Relaxed structures: Sc3GaO6

In Sc3GaO6, one Sc atom in 12 was replaced by Cd, Hf or Pb. All runs used one cell of 40 atoms, in which the atoms and the lattice relaxed.

Sc3GaO6 (R-3), relaxed in HSE06:
{"group": "R-3", "cell": {"a": 8.76, "c": 10.231}, "sites": [["Ga", "3a", 0, 0, 0], ["Ga", "3b", 0, 0, 0.5], ["O", "18f", 0.0257, 0.8174, 0.4008], ["O", "18f", 0.0272, 0.8405, 0.8788], ["Sc", "18f", 0.0422, 0.7749, 0.2058]]}

Cd substituting for Sc in Sc3GaO6 (R-3), 1 in 12, spin-polarized, relaxed in r2SCAN:
40
Lattice="0.0127 5.0954 6.8538 4.3911 2.5424 -6.8417 -4.3976 2.5315 -6.8499" pbc="T T T"
O -1.017 3.78 -9.619
O 1.725 4.891 -9.575
O -0.694 6.668 -9.567
Ga 0.013 5.083 -8.521
O 0.797 3.587 -7.501
O -1.714 5.272 -7.528
O 1.016 6.493 -7.522
Ga 4.368 2.545 -6.815
O 2.876 2.748 -5.583
O -3.458 3.749 -5.609
O 0.593 8.751 -5.596
Sc 0.81 3.054 -5.543
Sc -2.16 5.394 -5.53
Sc 1.363 6.806 -5.519
Sc -2.236 2.223 -4.722
O -0.932 3.866 -4.694
Sc 3.582 4.583 -4.723
O 1.522 4.875 -4.655
O -0.579 6.51 -4.664
Sc -1.354 8.442 -4.736
Ga -0.006 5.076 -3.426
O -1.576 5.177 -2.288
O 0.582 3.663 -2.166
O 1.006 6.275 -2.226
Sc 1.364 1.754 -2.118
Sc -3.598 5.551 -2.13
Sc 2.24 7.962 -2.099
Sc -1.372 3.355 -1.302
Sc 2.17 4.767 -1.293
Cd -0.821 7.123 -1.315
O -2.949 7.422 -1.287
O -0.564 1.412 -1.246
O 3.465 6.422 -1.214
O -1.03 3.692 0.698
O 1.72 4.893 0.703
O -0.664 6.658 0.797
Ga 0.01 5.069 1.733
O 0.678 3.497 2.725
O -1.712 5.278 2.746
O 1.046 6.475 2.749

Cd substituting for Sc in Sc3GaO6 (R-3), 1 in 12, spin-polarized, relaxed in PBEsol:
40
Lattice="0.0132 5.0789 6.8394 4.3774 2.5334 -6.8264 -4.3874 2.5239 -6.8364" pbc="T T T"
O -1.02 3.762 -9.6
O 1.728 4.874 -9.552
O -0.701 6.656 -9.546
Ga 0.008 5.067 -8.506
O 0.797 3.569 -7.484
O -1.723 5.257 -7.514
O 1.017 6.48 -7.508
Ga 4.359 2.536 -6.804
O 2.866 2.74 -5.563
O -3.446 3.738 -5.588
O 0.589 8.719 -5.576
Sc 0.808 3.04 -5.525
Sc -2.155 5.377 -5.521
Sc 1.358 6.784 -5.51
Sc -2.232 2.217 -4.71
O -0.934 3.853 -4.691
Sc 3.572 4.567 -4.711
O 1.519 4.855 -4.653
O -0.576 6.49 -4.667
Sc -1.35 8.415 -4.724
Ga -0.007 5.061 -3.42
O -1.576 5.163 -2.281
O 0.577 3.65 -2.151
O 1.003 6.257 -2.216
Sc 1.36 1.746 -2.112
Sc -3.592 5.539 -2.127
Sc 2.234 7.936 -2.097
O -0.566 1.412 -1.252
Sc -1.369 3.344 -1.297
Sc 2.162 4.75 -1.287
Cd -0.823 7.098 -1.306
O -2.946 7.398 -1.296
O 3.446 6.4 -1.22
O -1.033 3.67 0.698
O 1.726 4.876 0.704
O -0.665 6.643 0.803
Ga 0.012 5.052 1.729
O 0.682 3.476 2.717
O -1.717 5.261 2.738
O 1.05 6.463 2.744

Cd substituting for Sc in Sc3GaO6 (R-3), 1 in 12, spin-polarized, relaxed in r2SCAN+rVV10:
40
Lattice="0.0122 5.0837 6.8331 4.3815 2.5367 -6.8214 -4.3876 2.5261 -6.8293" pbc="T T T"
O -1.011 3.769 -9.592
O 1.721 4.883 -9.548
O -0.695 6.651 -9.54
Ga 0.013 5.072 -8.495
O 0.799 3.582 -7.477
O -1.71 5.257 -7.504
O 1.011 6.48 -7.497
Ga 4.359 2.54 -6.795
O 2.869 2.742 -5.566
O -3.449 3.742 -5.593
O 0.592 8.73 -5.581
Sc 0.807 3.046 -5.523
Sc -2.156 5.383 -5.511
Sc 1.361 6.791 -5.501
Sc -2.231 2.218 -4.71
O -0.931 3.856 -4.679
Sc 3.575 4.573 -4.711
Sc -1.352 8.423 -4.725
O 1.52 4.863 -4.64
O -0.577 6.496 -4.65
Ga -0.006 5.065 -3.415
O -1.574 5.167 -2.281
O 0.581 3.654 -2.16
O 1.003 6.263 -2.219
Sc 1.363 1.75 -2.11
Sc -3.59 5.538 -2.121
Sc 2.234 7.945 -2.091
Sc -1.369 3.348 -1.299
Sc 2.165 4.756 -1.291
Cd -0.819 7.109 -1.313
O -2.941 7.405 -1.284
O -0.562 1.41 -1.242
O 3.456 6.407 -1.21
O -1.024 3.681 0.694
O 1.716 4.885 0.699
O -0.667 6.641 0.79
Ga 0.01 5.058 1.727
O 0.68 3.49 2.719
O -1.708 5.264 2.739
O 1.04 6.462 2.742

Cd substituting for Sc in Sc3GaO6 (R-3), 1 in 12, spin-polarized, relaxed in HSE06:
40
Lattice="0.0096 5.0891 6.874 4.387 2.54 -6.8643 -4.3785 2.524 -6.8649" pbc="T T T"
O -1.018 3.761 -9.62
O 1.747 4.879 -9.598
O -0.685 6.658 -9.594
Ga 0.028 5.059 -8.536
O 1.03 6.48 -7.55
O 0.825 3.574 -7.527
O -1.7 5.271 -7.544
Ga 4.334 2.544 -6.804
O 2.863 2.743 -5.582
Sc 0.796 3.05 -5.566
O -3.446 3.739 -5.624
O 0.596 8.741 -5.606
Sc -2.15 5.389 -5.545
Sc 1.366 6.797 -5.541
Sc -2.218 2.214 -4.732
O -0.929 3.87 -4.696
Sc 3.572 4.585 -4.737
O 1.52 4.87 -4.688
O -0.573 6.504 -4.673
Sc -1.351 8.429 -4.724
Ga 0.012 5.076 -3.436
O -1.562 5.182 -2.274
O 0.584 3.663 -2.167
Sc -3.593 5.508 -2.153
O 1.041 6.252 -2.237
Sc 1.374 1.777 -2.142
Sc 2.245 7.943 -2.117
O -0.534 1.394 -1.25
Sc -1.362 3.346 -1.301
Sc 2.171 4.767 -1.289
Cd -0.787 7.084 -1.318
O -2.957 7.405 -1.328
O 3.492 6.418 -1.218
O -1.031 3.686 0.698
O 1.718 4.894 0.708
O -0.682 6.672 0.804
Ga 0.001 5.081 1.733
O 0.673 3.484 2.725
O -1.715 5.267 2.751
O 1.048 6.47 2.761

Hf substituting for Sc in Sc3GaO6 (R-3), 1 in 12, relaxed in r2SCAN:
40
Lattice="-0.0067 5.0781 6.8549 4.3977 2.5327 -6.8545 -4.3879 2.5347 -6.8474" pbc="T T T"
O -1.018 3.643 -9.56
O 1.713 4.873 -9.569
O -0.686 6.641 -9.583
Ga 0.012 5.095 -8.558
O -1.705 5.258 -7.552
O 0.676 3.469 -7.548
O 1.036 6.458 -7.545
Ga 4.39 2.531 -6.843
O 2.873 2.737 -5.618
O -3.451 3.748 -5.616
O 0.582 8.724 -5.614
Sc 0.824 3.04 -5.522
Sc -2.161 5.388 -5.547
Sc 1.364 6.791 -5.544
Sc -2.243 2.222 -4.71
O -0.939 3.848 -4.654
Sc 3.597 4.568 -4.738
O 1.529 4.867 -4.661
O -0.581 6.488 -4.651
Sc -1.364 8.422 -4.745
Ga 0.009 5.055 -3.45
O 0.579 3.669 -2.191
O -1.505 5.314 -2.162
O 0.916 6.307 -2.185
Sc 1.339 1.737 -2.129
Sc -3.615 5.562 -2.117
Sc 2.26 7.941 -2.132
Sc -1.353 3.357 -1.289
Sc 2.168 4.743 -1.3
Hf -0.808 7.118 -1.312
O -0.57 1.421 -1.233
O 3.459 6.396 -1.243
O -2.859 7.408 -1.228
O -1.021 3.694 0.701
O 1.707 4.882 0.694
O -0.704 6.663 0.661
Ga 0.005 5.056 1.732
O 0.695 3.486 2.739
O -1.704 5.282 2.729
O 1.011 6.467 2.724

Hf substituting for Sc in Sc3GaO6 (R-3), 1 in 12, relaxed in PBEsol:
40
Lattice="-0.0068 5.067 6.8313 4.3883 2.5276 -6.8313 -4.3775 2.5292 -6.8237" pbc="T T T"
O -1.02 3.629 -9.528
O 1.725 4.865 -9.535
O -0.693 6.642 -9.548
Ga 0.013 5.086 -8.529
O 0.687 3.452 -7.524
O -1.714 5.246 -7.527
O 1.041 6.459 -7.52
Ga 4.38 2.526 -6.82
O 2.866 2.733 -5.586
O -3.441 3.739 -5.586
O 0.58 8.704 -5.583
Sc 0.822 3.032 -5.504
Sc -2.156 5.377 -5.527
Sc 1.362 6.776 -5.524
Sc -2.238 2.216 -4.695
O -0.938 3.839 -4.652
Sc 3.589 4.558 -4.723
O 1.527 4.854 -4.659
Sc -1.36 8.403 -4.729
O -0.579 6.475 -4.645
Ga 0.009 5.042 -3.439
O 0.577 3.659 -2.172
O 0.918 6.291 -2.169
Sc 1.337 1.734 -2.122
O -1.502 5.3 -2.144
Sc -3.607 5.55 -2.11
Sc 2.254 7.925 -2.125
Sc -1.35 3.349 -1.285
Sc 2.164 4.733 -1.295
O 3.449 6.383 -1.25
Hf -0.805 7.104 -1.308
O -0.568 1.42 -1.241
O -2.855 7.391 -1.237
O -1.025 3.673 0.7
O 1.718 4.872 0.693
O -0.71 6.659 0.664
Ga 0.006 5.044 1.727
O 0.701 3.466 2.729
O -1.715 5.269 2.719
O 1.016 6.465 2.715

Hf substituting for Sc in Sc3GaO6 (R-3), 1 in 12, relaxed in r2SCAN+rVV10:
40
Lattice="-0.0065 5.0673 6.836 4.3878 2.5269 -6.8352 -4.3783 2.5289 -6.8284" pbc="T T T"
O -0.688 6.625 -9.558
O -1.012 3.635 -9.535
O 1.709 4.865 -9.544
Ga 0.012 5.083 -8.534
O 0.678 3.463 -7.526
O -1.702 5.242 -7.529
O 1.03 6.446 -7.521
Ga 4.38 2.526 -6.824
O 2.866 2.732 -5.603
O -3.442 3.74 -5.601
O 0.581 8.704 -5.599
Sc 0.821 3.033 -5.504
Sc -2.156 5.378 -5.529
Sc 1.362 6.776 -5.526
Sc -2.238 2.216 -4.699
Sc 3.589 4.558 -4.727
Sc -1.361 8.404 -4.733
O -0.938 3.839 -4.642
O 1.527 4.856 -4.647
O -0.58 6.475 -4.636
Ga 0.008 5.043 -3.44
O 0.577 3.659 -2.185
O -1.503 5.301 -2.157
O 0.916 6.293 -2.18
Sc 1.337 1.733 -2.121
Sc -3.607 5.55 -2.109
Sc 2.255 7.924 -2.123
Sc -1.351 3.35 -1.288
Sc 2.163 4.732 -1.299
Hf -0.806 7.103 -1.31
O -0.569 1.42 -1.229
O 3.45 6.381 -1.239
O -2.852 7.391 -1.225
O -1.016 3.685 0.697
O 1.704 4.875 0.691
O -0.705 6.646 0.66
Ga 0.005 5.045 1.727
O 0.697 3.48 2.733
O -1.701 5.267 2.724
O 1.006 6.454 2.719

Hf substituting for Sc in Sc3GaO6 (R-3), 1 in 12, relaxed in HSE06:
40
Lattice="-0.0073 5.0748 6.8488 4.3955 2.5298 -6.8479 -4.3852 2.5323 -6.8403" pbc="T T T"
Ga 0.001 5.06 -13.667
O 1.73 4.857 -9.553
O -0.682 6.652 -9.565
O -1.031 3.636 -9.545
Ga 0.015 5.095 -8.547
O 0.676 3.456 -7.547
O -1.719 5.265 -7.549
O 1.052 6.466 -7.542
O 2.872 2.731 -5.601
O -3.452 3.744 -5.598
O 0.58 8.718 -5.587
Sc 0.824 3.031 -5.525
Sc -2.166 5.383 -5.545
Sc 1.367 6.788 -5.542
Sc -2.237 2.221 -4.699
O -0.933 3.842 -4.661
Sc 3.593 4.566 -4.724
O 1.528 4.863 -4.667
O -0.581 6.479 -4.665
Sc -1.367 8.41 -4.731
Ga 0.009 5.048 -3.456
O 0.578 3.667 -2.184
O -1.503 5.304 -2.165
O 0.914 6.302 -2.19
Sc 1.335 1.729 -2.12
Sc -3.614 5.568 -2.112
Sc 2.265 7.933 -2.124
Sc -1.351 3.359 -1.296
Sc 2.163 4.739 -1.305
Hf -0.804 7.108 -1.316
O -0.568 1.419 -1.237
O 3.459 6.392 -1.239
O -2.862 7.402 -1.224
O -1.022 3.686 0.7
O 1.708 4.882 0.696
O -0.709 6.655 0.667
Ga 0.004 5.052 1.729
O 0.695 3.486 2.732
O -1.706 5.273 2.725
O 1.01 6.466 2.723

Pb substituting for Sc in Sc3GaO6 (R-3), 1 in 12, spin-polarized, relaxed in r2SCAN:
40
Lattice="0.0232 5.1087 6.8767 4.4087 2.5469 -6.8563 -4.4331 2.5342 -6.8767" pbc="T T T"
O -1.034 3.85 -9.677
O 1.717 4.897 -9.593
O -0.714 6.701 -9.6
Ga 0.001 5.113 -8.568
O -1.73 5.275 -7.555
O 0.8 3.582 -7.518
O 1.008 6.503 -7.539
Ga 4.391 2.55 -6.846
O 2.899 2.756 -5.597
O -3.48 3.758 -5.636
Sc -2.176 5.407 -5.55
O 0.608 8.773 -5.614
Sc 0.833 3.056 -5.523
Sc 1.366 6.824 -5.526
Sc -1.358 8.473 -4.755
Sc -2.264 2.231 -4.718
O -0.94 3.875 -4.713
Sc 3.604 4.596 -4.741
O 1.529 4.874 -4.687
O -0.586 6.526 -4.669
Ga -0.002 5.06 -3.458
O -1.599 5.17 -2.31
O 1.051 6.258 -2.285
O 0.572 3.67 -2.169
Sc 1.352 1.758 -2.129
Sc -3.657 5.569 -2.14
Sc 2.288 7.97 -2.103
Sc -1.394 3.348 -1.297
Sc 2.186 4.764 -1.29
Pb -0.814 7.117 -1.297
O -3.032 7.439 -1.338
O -0.596 1.431 -1.24
O 3.455 6.421 -1.187
O -1.043 3.718 0.703
O 1.726 4.899 0.711
O -0.651 6.683 0.864
Ga 0.021 5.08 1.767
O 0.683 3.499 2.733
O -1.713 5.291 2.766
O 1.079 6.485 2.769

Pb substituting for Sc in Sc3GaO6 (R-3), 1 in 12, spin-polarized, relaxed in PBEsol:
40
Lattice="0.0235 5.0923 6.8622 4.3957 2.5394 -6.8421 -4.4227 2.5278 -6.8637" pbc="T T T"
O -1.04 3.834 -9.66
O 1.721 4.882 -9.571
O -0.721 6.688 -9.58
Ga 0 5.098 -8.548
O 0.807 3.567 -7.502
O -1.738 5.259 -7.542
O 1.008 6.493 -7.524
Ga 4.38 2.543 -6.831
O 2.889 2.751 -5.578
O -3.47 3.748 -5.616
O 0.604 8.745 -5.595
Sc 0.831 3.047 -5.511
Sc -2.172 5.391 -5.541
Sc 1.361 6.804 -5.515
Sc -2.26 2.225 -4.706
O -0.943 3.863 -4.713
Sc 3.593 4.582 -4.73
O 1.526 4.857 -4.685
O -0.585 6.509 -4.67
Sc -1.355 8.447 -4.749
Ga -0.004 5.045 -3.451
O -1.603 5.153 -2.304
O 1.057 6.24 -2.279
O 0.567 3.66 -2.153
Sc 1.348 1.757 -2.128
Sc -3.65 5.551 -2.138
Sc 2.284 7.946 -2.101
O -3.029 7.418 -1.351
Sc -1.392 3.337 -1.291
Sc 2.18 4.749 -1.285
Pb -0.813 7.097 -1.296
O -0.592 1.43 -1.247
O 3.443 6.4 -1.191
O -1.046 3.696 0.704
O 1.732 4.882 0.712
O -0.653 6.669 0.868
Ga 0.021 5.063 1.764
O 0.685 3.477 2.726
O -1.72 5.276 2.757
O 1.082 6.475 2.76

Pb substituting for Sc in Sc3GaO6 (R-3), 1 in 12, spin-polarized, relaxed in r2SCAN+rVV10:
40
Lattice="0.0235 5.0982 6.8563 4.3989 2.5412 -6.8354 -4.4237 2.5283 -6.856" pbc="T T T"
O -1.029 3.84 -9.65
O 1.713 4.89 -9.565
O -0.716 6.684 -9.572
Ga 0.001 5.101 -8.54
O 0.802 3.576 -7.493
O -1.727 5.259 -7.53
O 1.003 6.491 -7.513
Ga 4.382 2.544 -6.825
O 2.892 2.751 -5.58
O -3.471 3.75 -5.62
O 0.607 8.753 -5.598
Sc 0.83 3.048 -5.504
Sc -2.172 5.396 -5.53
Sc 1.364 6.809 -5.506
Sc -2.26 2.225 -4.706
O -0.94 3.865 -4.698
Sc 3.597 4.586 -4.729
O 1.527 4.862 -4.673
O -0.586 6.513 -4.653
Sc -1.355 8.454 -4.744
Ga -0.002 5.048 -3.447
O -1.598 5.16 -2.304
O 1.05 6.246 -2.281
O 0.57 3.662 -2.162
Sc 1.351 1.754 -2.119
Sc -3.65 5.557 -2.131
Sc 2.283 7.954 -2.093
Sc -1.392 3.341 -1.294
Sc 2.181 4.753 -1.288
Pb -0.811 7.102 -1.296
O -3.024 7.422 -1.336
O -0.593 1.43 -1.235
O 3.446 6.406 -1.181
O -1.037 3.709 0.699
O 1.722 4.892 0.708
O -0.653 6.668 0.859
Ga 0.021 5.07 1.763
O 0.685 3.492 2.727
O -1.709 5.277 2.759
O 1.074 6.473 2.763

Pb substituting for Sc in Sc3GaO6 (R-3), 1 in 12, spin-polarized, relaxed in HSE06:
40
Lattice="0.0224 5.1 6.8769 4.4016 2.543 -6.8572 -4.4253 2.5308 -6.8771" pbc="T T T"
O -1.039 3.837 -9.672
O 1.718 4.886 -9.593
O -0.71 6.696 -9.599
Ga 0.001 5.104 -8.57
O -1.731 5.272 -7.558
O 0.795 3.568 -7.522
O 1.012 6.493 -7.543
Ga 4.384 2.546 -6.847
O 2.894 2.751 -5.596
O -3.475 3.752 -5.632
Sc -2.171 5.4 -5.552
O 0.606 8.759 -5.612
Sc 0.829 3.053 -5.525
Sc 1.364 6.811 -5.529
Sc -1.356 8.461 -4.754
Sc -2.261 2.226 -4.719
O -0.939 3.869 -4.714
Sc 3.6 4.588 -4.741
O 1.526 4.867 -4.69
O -0.586 6.515 -4.673
Ga -0.002 5.052 -3.457
O -1.594 5.166 -2.3
O 1.043 6.25 -2.276
O 0.573 3.663 -2.168
Sc 1.35 1.752 -2.13
Sc -3.651 5.563 -2.14
Sc 2.284 7.958 -2.105
Sc -1.392 3.344 -1.298
Sc 2.181 4.756 -1.291
Pb -0.811 7.106 -1.296
O -3.02 7.428 -1.337
O -0.595 1.429 -1.244
O 3.45 6.411 -1.193
O -1.046 3.709 0.704
O 1.727 4.887 0.713
O -0.652 6.677 0.856
Ga 0.02 5.073 1.766
O 0.681 3.489 2.732
O -1.714 5.286 2.763
O 1.079 6.477 2.766
